Relaxed structures: ZrV4Mo

In ZrV4Mo, one V atom in 16 was replaced by Cr, Nb or Ta. All runs used one cell of 24 atoms, in which the atoms and the lattice relaxed.

ZrV4Mo (F-43m), relaxed in SG4 (VASP):
{"group": "F-43m", "cell": {"a": 7.105}, "sites": [["Mo", "4c", 0.25, 0.25, 0.25], ["V", "16e", 0.1251, 0.1251, 0.6251], ["Zr", "4a", 0, 0, 0]]}

ZrV4Mo (F-43m), relaxed in HSE06 (our DFT code):
{"group": "F-43m", "cell": {"a": 7.111}, "sites": [["Mo", "4c", 0.25, 0.25, 0.25], ["V", "16e", 0.126, 0.126, 0.626], ["Zr", "4a", 0, 0, 0]]}

ZrV4Mo (F-43m), relaxed in HISS (our DFT code):
{"group": "F-43m", "cell": {"a": 7.09}, "sites": [["Mo", "4c", 0.25, 0.25, 0.25], ["V", "16e", 0.1265, 0.1265, 0.6265], ["Zr", "4a", 0, 0, 0]]}

Cr substituting for V in ZrV4Mo (F-43m), 1 in 16, relaxed in r2SCAN (our DFT code):
{"group": "R3m", "cell": {"a": 10.152, "c": 12.234}, "sites": [["Cr", "3a", 0, 0, 0.6261], ["Mo", "3a", 0, 0, 0.2512], ["Mo", "9b", 0.167, 0.334, 0.5833], ["V", "9b", 0.0826, 0.1651, 0.7878], ["V", "9b", 0.1655, 0.0828, 0.4618], ["V", "9b", 0.1667, 0.3334, 0.9583], ["V", "18c", 0.0003, 0.2507, 0.1248], ["Zr", "3a", 0, 0, 0.9991], ["Zr", "9b", 0.001, 0.5005, 0.0005]]}

Cr substituting for V in ZrV4Mo (F-43m), 1 in 16, relaxed in PBEsol (our DFT code):
{"group": "R3m", "cell": {"a": 10.058, "c": 12.16}, "sites": [["Cr", "3a", 0, 0, 0.6257], ["Mo", "3a", 0, 0, 0.2509], ["Mo", "9b", 0.1668, 0.3336, 0.5833], ["V", "9b", 0.0828, 0.1655, 0.7886], ["V", "9b", 0.1654, 0.0827, 0.4612], ["V", "9b", 0.1667, 0.3334, 0.9581], ["V", "18c", 0.0828, 0.4161, 0.7916], ["Zr", "3a", 0, 0, 0.9993], ["Zr", "9b", 0.0004, 0.5002, 0.0004]]}

Cr substituting for V in ZrV4Mo (F-43m), 1 in 16, relaxed in SG4 (VASP):
{"group": "R3m", "cell": {"a": 10.076, "c": 12.18}, "sites": [["Cr", "3a", 0, 0, 0.6257], ["Mo", "3a", 0, 0, 0.2509], ["Mo", "9b", 0.1668, 0.3336, 0.5833], ["V", "9b", 0.0828, 0.1655, 0.7884], ["V", "9b", 0.1655, 0.0827, 0.4613], ["V", "9b", 0.1667, 0.3334, 0.9582], ["V", "18c", 0.0829, 0.4162, 0.7916], ["Zr", "3a", 0, 0, 0.9993], ["Zr", "9b", 0.0005, 0.5002, 0.0004]]}

Cr substituting for V in ZrV4Mo (F-43m), 1 in 16, relaxed in HSE06 (our DFT code):
{"group": "R3m", "cell": {"a": 10.143, "c": 12.057}, "sites": [["Cr", "3a", 0, 0, 0.627], ["Mo", "3a", 0, 0, 0.2522], ["Mo", "9b", 0.1675, 0.3351, 0.5836], ["V", "9b", 0.0003, 0.5002, 0.6252], ["V", "9b", 0.0822, 0.1643, 0.786], ["V", "9b", 0.1658, 0.0829, 0.4627], ["V", "18c", 0.0012, 0.2512, 0.1243], ["Zr", "3a", 0, 0, 0.9989], ["Zr", "9b", 0.0024, 0.5012, 0.0011]]}

Cr substituting for V in ZrV4Mo (F-43m), 1 in 16, relaxed in HISS (our DFT code):
{"group": "R3m", "cell": {"a": 10.143, "c": 11.959}, "sites": [["Cr", "3a", 0, 0, 0.6275], ["Mo", "3a", 0, 0, 0.2532], ["Mo", "9b", 0.168, 0.336, 0.5839], ["V", "9b", 0.0006, 0.5003, 0.6255], ["V", "9b", 0.0822, 0.1643, 0.7841], ["V", "9b", 0.1661, 0.083, 0.4636], ["V", "18c", 0.002, 0.2515, 0.1241], ["Zr", "3a", 0, 0, 0.9982], ["Zr", "9b", 0.0037, 0.5019, 0.0017]]}

Nb substituting for V in ZrV4Mo (F-43m), 1 in 16, relaxed in r2SCAN (our DFT code):
{"group": "R3m", "cell": {"a": 10.163, "c": 12.448}, "sites": [["Mo", "3a", 0, 0, 0.2499], ["Mo", "9b", 0.1687, 0.3375, 0.5831], ["Nb", "3a", 0, 0, 0.6236], ["V", "9b", 0.0851, 0.1702, 0.7959], ["V", "9b", 0.1667, 0.3333, 0.9589], ["V", "9b", 0.171, 0.0855, 0.4543], ["V", "18c", 0.0005, 0.2486, 0.1247], ["Zr", "3a", 0, 0, 0.0003], ["Zr", "9b", 0.0019, 0.5009, 0.0004]]}

Nb substituting for V in ZrV4Mo (F-43m), 1 in 16, relaxed in PBEsol (our DFT code):
{"group": "R3m", "cell": {"a": 10.076, "c": 12.353}, "sites": [["Mo", "3a", 0, 0, 0.2498], ["Mo", "9b", 0.1686, 0.3371, 0.583], ["Nb", "3a", 0, 0, 0.6237], ["V", "9b", 0.0852, 0.1704, 0.796], ["V", "9b", 0.1667, 0.3335, 0.9586], ["V", "9b", 0.1705, 0.0852, 0.4543], ["V", "18c", 0.0002, 0.2486, 0.1248], ["Zr", "3a", 0, 0, 0.0003], ["Zr", "9b", 0.0017, 0.5008, 0.0004]]}

Nb substituting for V in ZrV4Mo (F-43m), 1 in 16, relaxed in SG4 (VASP):
{"group": "R3m", "cell": {"a": 10.091, "c": 12.379}, "sites": [["Mo", "3a", 0, 0, 0.2498], ["Mo", "9b", 0.1685, 0.337, 0.5831], ["Nb", "3a", 0, 0, 0.6237], ["V", "9b", 0.0851, 0.1702, 0.7959], ["V", "9b", 0.1667, 0.3334, 0.9586], ["V", "9b", 0.1704, 0.0852, 0.4545], ["V", "18c", 0.0002, 0.2487, 0.1249], ["Zr", "3a", 0, 0, 0.0003], ["Zr", "9b", 0.0018, 0.5009, 0.0004]]}

Nb substituting for V in ZrV4Mo (F-43m), 1 in 16, relaxed in HSE06 (our DFT code):
{"group": "R3m", "cell": {"a": 10.107, "c": 12.378}, "sites": [["Mo", "3a", 0, 0, 0.2502], ["Mo", "9b", 0.1688, 0.3375, 0.583], ["Nb", "3a", 0, 0, 0.6233], ["V", "9b", 0.0852, 0.1704, 0.7967], ["V", "9b", 0.1668, 0.3336, 0.9595], ["V", "9b", 0.1724, 0.0862, 0.453], ["V", "18c", 0.0012, 0.2483, 0.1247], ["Zr", "3a", 0, 0, 0.0002], ["Zr", "9b", 0.0011, 0.5005, 0.0005]]}

Nb substituting for V in ZrV4Mo (F-43m), 1 in 16, relaxed in HISS (our DFT code):
{"group": "R3m", "cell": {"a": 10.079, "c": 12.349}, "sites": [["Mo", "3a", 0, 0, 0.2504], ["Mo", "9b", 0.1688, 0.3375, 0.5829], ["Nb", "3a", 0, 0, 0.6234], ["V", "9b", 0.0851, 0.1702, 0.7972], ["V", "9b", 0.1668, 0.3336, 0.9599], ["V", "9b", 0.1732, 0.0866, 0.4524], ["V", "18c", 0.0015, 0.2483, 0.1245], ["Zr", "3a", 0, 0, 0.0004], ["Zr", "9b", 0.0007, 0.5004, 0.0005]]}

Ta substituting for V in ZrV4Mo (F-43m), 1 in 16, relaxed in r2SCAN (our DFT code):
{"group": "R3m", "cell": {"a": 10.146, "c": 12.497}, "sites": [["Mo", "3a", 0, 0, 0.2494], ["Mo", "9b", 0.1676, 0.3352, 0.5832], ["Ta", "3a", 0, 0, 0.624], ["V", "9b", 0.0001, 0.5001, 0.6255], ["V", "9b", 0.0849, 0.1697, 0.797], ["V", "9b", 0.1708, 0.0854, 0.4533], ["V", "18c", 0.0004, 0.2487, 0.1247], ["Zr", "3a", 0, 0, 0.0008], ["Zr", "9b", 0.0012, 0.5006, 0.0002]]}

Ta substituting for V in ZrV4Mo (F-43m), 1 in 16, relaxed in PBEsol (our DFT code):
{"group": "R3m", "cell": {"a": 10.057, "c": 12.409}, "sites": [["Mo", "3a", 0, 0, 0.2493], ["Mo", "9b", 0.1676, 0.3353, 0.5831], ["Ta", "3a", 0, 0, 0.624], ["V", "9b", 0.0001, 0.5001, 0.6252], ["V", "9b", 0.085, 0.17, 0.797], ["V", "9b", 0.1705, 0.0852, 0.4535], ["V", "18c", 0.0001, 0.2486, 0.1248], ["Zr", "3a", 0, 0, 0.0008], ["Zr", "9b", 0.0013, 0.5007, 0.0001]]}

Ta substituting for V in ZrV4Mo (F-43m), 1 in 16, relaxed in SG4 (VASP):
{"group": "R3m", "cell": {"a": 10.076, "c": 12.43}, "sites": [["Mo", "3a", 0, 0, 0.2493], ["Mo", "9b", 0.1676, 0.3352, 0.5832], ["Ta", "3a", 0, 0, 0.624], ["V", "9b", 0.0001, 0.5001, 0.6253], ["V", "9b", 0.0849, 0.1698, 0.797], ["V", "9b", 0.1703, 0.0852, 0.4535], ["V", "18c", 0.0001, 0.2487, 0.1248], ["Zr", "3a", 0, 0, 0.0008], ["Zr", "9b", 0.0013, 0.5007, 0.0001]]}

Ta substituting for V in ZrV4Mo (F-43m), 1 in 16, relaxed in HSE06 (our DFT code):
{"group": "R3m", "cell": {"a": 10.095, "c": 12.421}, "sites": [["Mo", "3a", 0, 0, 0.2497], ["Mo", "9b", 0.1677, 0.3355, 0.5831], ["Ta", "3a", 0, 0, 0.6237], ["V", "9b", 0.0851, 0.1702, 0.7978], ["V", "9b", 0.1668, 0.3335, 0.9596], ["V", "9b", 0.1723, 0.0862, 0.4519], ["V", "18c", 0.0012, 0.2483, 0.1246], ["Zr", "3a", 0, 0, 0.0006], ["Zr", "9b", 0.0005, 0.5003, 0.0003]]}

Ta substituting for V in ZrV4Mo (F-43m), 1 in 16, relaxed in HISS (our DFT code):
{"group": "R3m", "cell": {"a": 10.07, "c": 12.385}, "sites": [["Mo", "3a", 0, 0, 0.2499], ["Mo", "9b", 0.1676, 0.3353, 0.583], ["Ta", "3a", 0, 0, 0.6238], ["V", "9b", 0.085, 0.1701, 0.7982], ["V", "9b", 0.1668, 0.3337, 0.9601], ["V", "9b", 0.1732, 0.0866, 0.4513], ["V", "18c", 0.0017, 0.2481, 0.1245], ["Zr", "3a", 0, 0, 0.0006], ["Zr", "9b", 0.0002, 0.5001, 0.0003]]}
